Relaxed structures: Mg2SiO4

In Mg2SiO4, one Si atom in 10 was replaced by Ti or W. All runs used one cell of 70 atoms, in which the atoms and the lattice relaxed.

Ti substituting for Si in Mg2SiO4 (Cmc21), 1 in 10, relaxed in HSE06:
70
Lattice="-6.9362 4.7081 0.0128 -6.9362 -4.7081 -0.0128 0 0.0254 9.4004" pbc="T T T"
Mg -6.957 -3.648 0.034
Mg -11.077 1.06 0.046
Mg -5.549 0.898 0.229
O -8.33 -2.768 1.327
O -9.705 1.94 1.34
O -6.942 1.945 1.337
O -4.156 1.945 1.337
O -5.549 -2.748 1.35
Mg -9.711 -1.298 1.565
Mg -6.95 -1.311 1.606
Mg -4.148 -1.311 1.606
Mg -8.323 3.41 1.578
Mg -5.549 3.409 1.664
O -5.549 0.073 2.319
O -6.944 -4.633 2.375
O -11.09 0.075 2.388
O -8.326 0.066 2.373
O -2.772 0.066 2.373
Si -8.328 -3.512 2.939
Si -5.549 -3.494 2.951
Si -9.706 1.196 2.952
Si -6.945 1.21 2.951
Si -4.153 1.21 2.951
O -9.715 -2.382 3.371
O -6.945 -2.38 3.385
O -4.153 -2.38 3.385
O -8.319 2.326 3.384
O -5.549 2.305 3.364
O -12.485 0.438 4.49
O -9.697 0.438 4.482
O -6.931 0.417 4.461
O -4.167 0.417 4.461
O -1.401 0.438 4.482
Mg -11.088 -0.988 4.735
Mg -8.318 -1.015 4.677
Mg -5.549 -1.003 4.74
Mg -2.78 -1.015 4.677
Mg -6.946 3.72 4.747
O -5.549 2.703 5.928
O -9.691 -1.912 6.016
O -6.927 -1.91 6.023
O -4.171 -1.91 6.023
O -8.343 2.796 6.028
Mg -8.324 -3.365 6.265
Mg -5.549 -3.375 6.277
Mg -9.711 1.343 6.278
Mg -6.951 1.311 6.259
Mg -4.147 1.311 6.259
O -11.019 -0.014 7.026
O -0.079 -0.014 7.026
O -5.549 -0.053 7.066
O -8.301 -0.043 7.066
O -2.797 -0.043 7.066
Si -9.659 -1.156 7.629
Si -6.921 -1.174 7.645
Si -4.177 -1.174 7.645
Si -8.375 3.552 7.641
Ti -5.549 3.487 7.728
O -8.289 -2.284 8.074
O -5.549 -2.307 8.082
O -9.745 2.424 8.087
O -7.073 2.355 8.107
O -4.025 2.355 8.107
O -9.705 -0.379 9.165
O -6.936 -0.416 9.19
O -4.162 -0.416 9.19
O -1.393 -0.379 9.165
O -12.485 -0.329 9.317
Mg -8.308 1.061 9.363
Mg -2.789 1.061 9.363

Ti substituting for Si in Mg2SiO4 (Cmc21), 1 in 10, relaxed in PBEsol:
70
Lattice="-6.9663 4.7205 0.0127 -6.9663 -4.7205 -0.0127 0 0.0253 9.42" pbc="T T T"
Mg -6.984 -3.653 0.018
Mg -11.129 1.067 0.031
Mg -5.573 0.918 0.192
O -8.365 -2.775 1.328
O -5.573 -2.756 1.349
O -9.748 1.945 1.34
O -6.973 1.951 1.334
O -4.174 1.951 1.334
Mg -9.753 -1.3 1.57
Mg -6.978 -1.311 1.607
Mg -4.168 -1.311 1.607
Mg -8.359 3.421 1.583
Mg -5.573 3.419 1.662
O -5.573 0.07 2.328
O -6.974 -4.651 2.385
O -11.138 0.07 2.397
O -8.362 0.063 2.378
O -2.784 0.063 2.378
Si -8.364 -3.519 2.948
Si -5.573 -3.503 2.959
Si -9.748 1.201 2.961
Si -6.973 1.213 2.957
Si -4.173 1.213 2.957
O -9.759 -2.377 3.384
O -6.974 -2.376 3.398
O -4.172 -2.376 3.398
O -8.354 2.343 3.396
O -5.573 2.322 3.374
O -12.539 0.44 4.506
O -9.739 0.44 4.497
O -6.96 0.419 4.475
O -4.186 0.419 4.475
O -1.407 0.44 4.497
Mg -11.138 -0.997 4.727
Mg -8.354 -1.018 4.685
Mg -5.573 -1.017 4.731
Mg -2.792 -1.018 4.685
Mg -6.975 3.724 4.74
O -5.573 2.712 5.933
O -9.738 -1.918 6.028
O -6.957 -1.916 6.034
O -4.189 -1.916 6.034
O -8.374 2.802 6.04
Mg -8.361 -3.376 6.28
Mg -5.573 -3.393 6.296
Mg -9.751 1.344 6.292
Mg -6.977 1.314 6.272
Mg -4.169 1.314 6.272
O -11.067 -0.012 7.047
O -0.079 -0.012 7.047
O -8.339 -0.04 7.082
O -5.573 -0.047 7.087
O -2.807 -0.04 7.082
Si -9.707 -1.158 7.647
Si -6.953 -1.178 7.663
Si -4.193 -1.178 7.663
Ti -5.573 3.488 7.743
Si -8.406 3.562 7.66
O -8.328 -2.3 8.097
O -5.573 -2.324 8.105
O -9.784 2.421 8.109
O -7.096 2.351 8.13
O -4.05 2.351 8.13
O -9.751 -0.382 9.19
O -6.968 -0.416 9.213
O -4.178 -0.416 9.213
O -1.396 -0.382 9.19
O -12.539 -0.33 9.338
Mg -8.349 1.063 9.385
Mg -2.797 1.063 9.385

Ti substituting for Si in Mg2SiO4 (Cmc21), 1 in 10, relaxed in r2SCAN:
70
Lattice="-6.9489 4.7079 0.0129 -6.9489 -4.7079 -0.0129 0 0.0257 9.4105" pbc="T T T"
Mg -6.969 -3.64 0.022
Mg -11.099 1.068 0.035
Mg -5.559 0.909 0.211
O -8.344 -2.765 1.329
O -9.723 1.943 1.342
O -6.955 1.948 1.337
O -4.163 1.948 1.337
O -5.559 -2.745 1.352
Mg -9.729 -1.294 1.568
Mg -6.961 -1.306 1.607
Mg -4.157 -1.306 1.607
Mg -8.338 3.414 1.581
Mg -5.559 3.413 1.664
O -5.559 0.072 2.323
O -6.957 -4.635 2.381
O -11.11 0.072 2.394
O -8.341 0.065 2.375
O -2.777 0.065 2.375
Si -8.343 -3.51 2.944
Si -5.559 -3.491 2.956
Si -9.724 1.198 2.957
Si -6.956 1.212 2.955
Si -4.162 1.212 2.955
O -9.735 -2.373 3.378
O -6.957 -2.371 3.392
O -4.161 -2.371 3.392
O -8.333 2.334 3.391
O -5.559 2.313 3.369
O -12.508 0.439 4.497
O -9.714 0.439 4.489
O -6.943 0.418 4.467
O -4.175 0.418 4.467
O -1.404 0.439 4.489
Mg -11.109 -0.995 4.727
Mg -8.333 -1.018 4.68
Mg -5.559 -1.012 4.734
Mg -2.785 -1.018 4.68
Mg -6.958 3.713 4.739
O -5.559 2.699 5.928
O -9.711 -1.915 6.022
O -6.94 -1.913 6.03
O -4.179 -1.913 6.03
O -8.356 2.793 6.035
Mg -8.341 -3.368 6.272
Mg -5.559 -3.383 6.287
Mg -9.727 1.34 6.285
Mg -6.962 1.308 6.267
Mg -4.156 1.308 6.267
O -11.037 -0.011 7.036
O -0.081 -0.011 7.036
O -5.559 -0.05 7.076
O -8.318 -0.042 7.073
O -2.801 -0.042 7.073
Si -9.679 -1.157 7.638
Si -6.934 -1.175 7.655
Si -4.184 -1.175 7.655
Ti -5.559 3.482 7.737
Si -8.389 3.551 7.651
O -8.305 -2.291 8.086
O -5.559 -2.315 8.094
O -7.086 2.344 8.12
O -4.032 2.344 8.12
O -9.762 2.417 8.099
O -9.724 -0.38 9.177
O -6.949 -0.416 9.201
O -4.169 -0.416 9.201
O -1.394 -0.38 9.177
O -12.508 -0.325 9.333
Mg -8.326 1.063 9.376
Mg -2.792 1.063 9.376

Ti substituting for Si in Mg2SiO4 (Cmc21), 1 in 10, relaxed in r2SCAN+D3(BJ):
70
Lattice="-6.9213 4.6845 0.0124 -6.9213 -4.6845 -0.0124 0 0.0246 9.3739" pbc="T T T"
Mg -6.94 -3.615 0.01
Mg -11.055 1.07 0.022
Mg -5.537 0.921 0.181
O -8.31 -2.749 1.323
O -5.537 -2.73 1.344
O -9.685 1.935 1.336
O -6.926 1.94 1.33
O -4.148 1.94 1.33
Mg -9.691 -1.285 1.564
Mg -6.932 -1.296 1.599
Mg -4.142 -1.296 1.599
Mg -8.305 3.4 1.576
Mg -5.537 3.398 1.656
O -5.537 0.071 2.321
O -6.929 -4.614 2.376
O -11.066 0.07 2.389
O -8.308 0.065 2.367
O -2.766 0.065 2.367
Si -8.31 -3.49 2.934
Si -5.537 -3.475 2.944
Si -9.686 1.194 2.947
Si -6.927 1.205 2.943
Si -4.147 1.205 2.943
O -9.696 -2.354 3.369
O -6.928 -2.352 3.383
O -4.146 -2.352 3.383
O -8.299 2.331 3.381
O -5.537 2.311 3.36
O -12.458 0.436 4.482
O -9.676 0.438 4.475
O -6.916 0.417 4.454
O -4.158 0.417 4.454
O -1.399 0.438 4.475
Mg -11.065 -1.001 4.691
Mg -8.3 -1.017 4.661
Mg -5.537 -1.017 4.698
Mg -2.774 -1.017 4.661
Mg -6.93 3.684 4.704
O -5.537 2.685 5.903
O -9.675 -1.908 5.999
O -6.912 -1.906 6.005
O -4.162 -1.906 6.005
O -8.321 2.776 6.011
Mg -8.309 -3.355 6.248
Mg -6.933 1.298 6.243
Mg -4.141 1.298 6.243
Mg -5.537 -3.37 6.261
Mg -9.686 1.329 6.26
O -10.993 -0.009 7.015
O -8.285 -0.043 7.047
O -2.789 -0.043 7.047
O -0.081 -0.009 7.015
O -5.537 -0.048 7.055
Si -9.642 -1.155 7.611
Si -6.907 -1.171 7.625
Si -4.167 -1.171 7.625
Si -8.353 3.53 7.623
Ti -5.537 3.467 7.704
O -8.273 -2.288 8.058
O -5.537 -2.311 8.066
O -7.054 2.322 8.093
O -4.02 2.322 8.093
O -9.723 2.396 8.071
O -9.686 -0.382 9.146
O -1.388 -0.382 9.146
O -6.922 -0.415 9.168
O -4.152 -0.415 9.168
O -12.458 -0.323 9.3
Mg -8.296 1.059 9.342
Mg -2.778 1.059 9.342

W substituting for Si in Mg2SiO4 (Cmc21), 1 in 10, spin-polarized, relaxed in HSE06:
70
Lattice="-6.9768 4.7102 0.0266 -6.9768 -4.7102 -0.0266 0 0.0529 9.4203" pbc="T T T"
Mg -7.011 -3.634 0.038
Mg -11.128 1.076 0.064
Mg -5.581 0.904 0.24
O -8.378 -2.76 1.33
O -6.98 1.954 1.342
O -4.183 1.954 1.342
O -5.581 -2.735 1.364
O -9.762 1.95 1.356
Mg -9.766 -1.29 1.561
Mg -6.989 -1.303 1.611
Mg -4.174 -1.303 1.611
Mg -8.373 3.42 1.588
Mg -5.581 3.416 1.692
O -5.581 0.082 2.323
O -6.99 -4.631 2.387
O -11.149 0.08 2.413
O -8.37 0.076 2.376
O -2.793 0.076 2.376
Si -8.38 -3.501 2.938
Si -5.581 -3.48 2.958
Si -9.76 1.209 2.965
Si -6.985 1.217 2.955
Si -4.178 1.217 2.955
O -9.783 -2.374 3.361
O -6.989 -2.374 3.39
O -4.174 -2.374 3.39
O -8.357 2.336 3.387
O -5.581 2.311 3.372
O -12.558 0.442 4.511
O -6.97 0.429 4.466
O -4.193 0.429 4.466
O -9.745 0.453 4.492
O -1.418 0.453 4.492
Mg -11.136 -0.984 4.686
Mg -8.357 -0.995 4.695
Mg -2.806 -0.995 4.695
Mg -7.003 3.726 4.713
Mg -5.581 -0.983 4.756
O -5.581 2.688 5.917
O -9.721 -1.898 5.999
O -6.953 -1.899 6.03
O -4.21 -1.899 6.03
O -8.419 2.812 6.026
Mg -5.581 -3.367 6.285
Mg -8.368 -3.346 6.262
Mg -7.01 1.324 6.269
Mg -4.153 1.324 6.269
Mg -9.772 1.364 6.289
O -11.022 -0.014 7.053
O -8.33 -0.033 7.066
O -5.581 -0.031 7.075
O -2.833 -0.033 7.066
O -0.141 -0.014 7.053
Si -9.658 -1.139 7.641
Si -6.944 -1.154 7.657
Si -4.219 -1.154 7.657
Si -8.481 3.571 7.667
W -5.581 3.506 7.752
O -8.297 -2.258 8.083
O -5.581 -2.288 8.093
O -7.232 2.383 8.124
O -3.931 2.383 8.124
O -9.843 2.452 8.11
O -6.964 -0.386 9.204
O -4.199 -0.386 9.204
O -9.733 -0.341 9.186
O -1.429 -0.341 9.186
O -12.558 -0.256 9.404
Mg -8.344 1.084 9.409
Mg -2.818 1.084 9.409

W substituting for Si in Mg2SiO4 (Cmc21), 1 in 10, spin-polarized, relaxed in PBEsol:
70
Lattice="-7.0075 4.7211 0.0266 -7.0075 -4.7211 -0.0266 0 0.0529 9.4385" pbc="T T T"
Mg -7.039 -3.639 0.022
Mg -11.18 1.082 0.049
Mg -5.606 0.934 0.192
O -8.413 -2.765 1.329
O -7.012 1.959 1.34
O -4.2 1.959 1.34
O -5.606 -2.741 1.361
O -9.806 1.956 1.356
Mg -9.81 -1.29 1.567
Mg -7.016 -1.301 1.61
Mg -4.196 -1.301 1.61
Mg -8.41 3.431 1.593
Mg -5.606 3.422 1.688
O -5.606 0.08 2.334
O -7.02 -4.646 2.395
O -11.2 0.075 2.422
O -8.407 0.073 2.381
O -2.805 0.073 2.381
Si -8.416 -3.506 2.947
Si -5.606 -3.489 2.964
Si -9.803 1.215 2.974
Si -7.013 1.219 2.961
Si -4.199 1.219 2.961
O -9.826 -2.369 3.373
O -7.019 -2.368 3.401
O -4.193 -2.368 3.401
O -5.606 2.329 3.383
O -8.393 2.352 3.399
O -12.613 0.444 4.526
O -7 0.43 4.48
O -4.212 0.43 4.48
O -9.788 0.455 4.507
O -1.424 0.455 4.507
Mg -11.188 -0.993 4.681
Mg -8.395 -1.001 4.698
Mg -5.606 -0.999 4.745
Mg -2.817 -1.001 4.698
Mg -7.032 3.728 4.707
O -5.606 2.697 5.922
O -9.768 -1.904 6.01
O -6.984 -1.906 6.041
O -4.228 -1.906 6.041
O -8.452 2.818 6.036
Mg -8.406 -3.357 6.276
Mg -5.606 -3.387 6.304
Mg -7.037 1.327 6.281
Mg -4.175 1.327 6.281
Mg -9.814 1.364 6.303
O -11.078 -0.016 7.077
O -8.369 -0.029 7.081
O -5.606 -0.025 7.093
O -2.843 -0.029 7.081
O -0.134 -0.016 7.077
Si -6.975 -1.158 7.673
Si -4.237 -1.158 7.673
Si -9.703 -1.142 7.658
Si -8.517 3.579 7.685
W -5.606 3.501 7.769
O -8.336 -2.274 8.105
O -5.606 -2.304 8.116
O -9.884 2.447 8.131
O -7.259 2.384 8.144
O -3.953 2.384 8.144
O -6.996 -0.384 9.224
O -4.216 -0.384 9.224
O -9.778 -0.343 9.21
O -1.434 -0.343 9.21
O -12.613 -0.258 9.42
Mg -8.386 1.086 9.433
Mg -2.826 1.086 9.433

W substituting for Si in Mg2SiO4 (Cmc21), 1 in 10, spin-polarized, relaxed in r2SCAN:
70
Lattice="-6.9898 4.7096 0.0269 -6.9898 -4.7096 -0.0269 0 0.0533 9.4295" pbc="T T T"
Mg -7.023 -3.626 0.027
Mg -11.15 1.083 0.054
Mg -5.592 0.918 0.221
O -8.392 -2.756 1.331
O -6.993 1.958 1.343
O -4.19 1.958 1.343
O -5.592 -2.731 1.364
O -9.781 1.954 1.357
Mg -9.785 -1.285 1.564
Mg -7 -1.298 1.611
Mg -4.183 -1.298 1.611
Mg -8.389 3.424 1.591
Mg -5.592 3.419 1.692
O -5.592 0.081 2.326
O -7.003 -4.632 2.39
O -11.17 0.078 2.417
O -8.386 0.075 2.377
O -2.798 0.075 2.377
Si -8.395 -3.498 2.943
Si -5.592 -3.477 2.962
Si -9.779 1.212 2.97
Si -6.997 1.219 2.959
Si -4.186 1.219 2.959
O -9.801 -2.366 3.367
O -7.001 -2.364 3.396
O -4.182 -2.364 3.396
O -8.372 2.344 3.393
O -5.592 2.32 3.378
O -12.582 0.443 4.517
O -6.982 0.43 4.472
O -4.201 0.43 4.472
O -9.763 0.454 4.498
O -1.421 0.454 4.498
Mg -11.158 -0.99 4.684
Mg -8.373 -1 4.695
Mg -5.592 -0.994 4.748
Mg -2.811 -1 4.695
Mg -7.016 3.719 4.711
O -5.592 2.684 5.92
O -9.741 -1.901 6.004
O -6.966 -1.902 6.036
O -4.218 -1.902 6.036
O -8.433 2.808 6.031
Mg -5.592 -3.376 6.295
Mg -8.384 -3.349 6.269
Mg -7.022 1.32 6.275
Mg -4.162 1.32 6.275
Mg -9.789 1.36 6.295
O -11.046 -0.014 7.063
O -8.348 -0.032 7.072
O -5.592 -0.029 7.083
O -2.836 -0.032 7.072
O -0.138 -0.014 7.063
Si -9.677 -1.14 7.65
Si -6.957 -1.156 7.666
Si -4.227 -1.156 7.666
Si -8.497 3.57 7.676
W -5.592 3.492 7.767
O -8.312 -2.264 8.094
O -5.592 -2.295 8.105
O -9.862 2.445 8.121
O -7.25 2.375 8.134
O -3.933 2.375 8.134
O -6.977 -0.384 9.213
O -4.206 -0.384 9.213
O -9.753 -0.342 9.197
O -1.431 -0.342 9.197
O -12.582 -0.252 9.416
Mg -8.363 1.086 9.423
Mg -2.82 1.086 9.423

W substituting for Si in Mg2SiO4 (Cmc21), 1 in 10, spin-polarized, relaxed in r2SCAN+D3(BJ):
70
Lattice="-6.9628 4.6866 0.026 -6.9628 -4.6866 -0.026 0 0.0516 9.3927" pbc="T T T"
Mg -6.995 -3.6 0.015
Mg -11.108 1.086 0.041
Mg -5.57 0.926 0.197
O -8.359 -2.74 1.325
O -6.966 1.951 1.336
O -4.175 1.951 1.336
O -5.57 -2.715 1.357
O -9.744 1.946 1.351
Mg -9.748 -1.276 1.559
Mg -6.972 -1.288 1.603
Mg -4.168 -1.288 1.603
Mg -8.355 3.411 1.585
Mg -5.57 3.404 1.684
O -5.57 0.08 2.322
O -6.975 -4.61 2.386
O -11.128 0.076 2.412
O -8.354 0.074 2.368
O -2.787 0.074 2.368
Si -8.362 -3.479 2.933
Si -6.969 1.213 2.948
Si -4.172 1.213 2.948
Si -5.57 -3.461 2.95
Si -9.741 1.208 2.959
O -9.763 -2.347 3.358
O -6.974 -2.345 3.387
O -4.167 -2.345 3.387
O -8.34 2.34 3.384
O -5.57 2.317 3.368
O -12.533 0.442 4.503
O -6.955 0.427 4.457
O -4.185 0.427 4.457
O -9.725 0.452 4.484
O -1.415 0.452 4.484
Mg -11.116 -0.992 4.657
Mg -8.341 -1.002 4.671
Mg -5.57 -1.001 4.712
Mg -2.8 -1.002 4.671
Mg -6.988 3.694 4.683
O -5.57 2.669 5.894
O -9.705 -1.895 5.98
O -6.939 -1.895 6.011
O -4.202 -1.895 6.011
O -8.398 2.792 6.006
Mg -8.353 -3.337 6.245
Mg -6.994 1.309 6.25
Mg -4.147 1.309 6.25
Mg -5.57 -3.365 6.273
Mg -9.75 1.35 6.271
O -11.003 -0.013 7.039
O -8.317 -0.033 7.046
O -2.824 -0.033 7.046
O -0.137 -0.013 7.039
O -5.57 -0.026 7.062
Si -6.931 -1.151 7.635
Si -4.209 -1.151 7.635
Si -9.641 -1.138 7.621
Si -8.462 3.549 7.647
W -5.57 3.472 7.738
O -8.281 -2.262 8.066
O -5.57 -2.292 8.077
O -9.823 2.424 8.092
O -7.221 2.352 8.106
O -3.92 2.352 8.106
O -6.952 -0.385 9.18
O -4.189 -0.385 9.18
O -9.717 -0.344 9.165
O -1.423 -0.344 9.165
O -12.533 -0.25 9.383
Mg -8.335 1.081 9.388
Mg -2.806 1.081 9.388
